Relaxed structures: ZrNi5

The amount of Pd in ZrNi5 was varied, by putting it in place of one Ni atom (6-fold site) in cells of 24 and 6 atoms. In each cell the atoms and the lattice relaxed.

Pd substituting for Ni (6-fold site) in ZrNi5 (F-43m), 5% Pd, spin-polarized, relaxed in PBE (VASP):
{"group": "R3m", "cell": {"a": 9.505, "c": 11.775}, "sites": [["Ni", "3a", 0, 0, 0.2497], ["Ni", "9b", 0.002, 0.501, 0.6244], ["Ni", "9b", 0.0844, 0.1687, 0.7973], ["Ni", "9b", 0.1665, 0.0832, 0.4519], ["Ni", "9b", 0.1706, 0.3412, 0.5822], ["Ni", "18c", 0.0835, 0.4156, 0.7932], ["Pd", "3a", 0, 0, 0.623], ["Zr", "3a", 0, 0, 0.0024], ["Zr", "9b", 0.0028, 0.5014, 0.9995]]}

Pd substituting for Ni (6-fold site) in ZrNi5 (F-43m), 20% Pd, spin-polarized, relaxed in PBE (VASP):
6
Lattice="0 3.3797 3.3797 3.493 -0.1133 3.493 3.3797 3.3797 0" pbc="T T T"
Ni 2.599 2.478 2.599
Ni 4.281 4.161 2.599
Zr 3.394 6.745 3.394
Pd 4.33 2.429 4.33
Ni 2.599 4.161 4.281
Ni 5.077 5.062 5.077
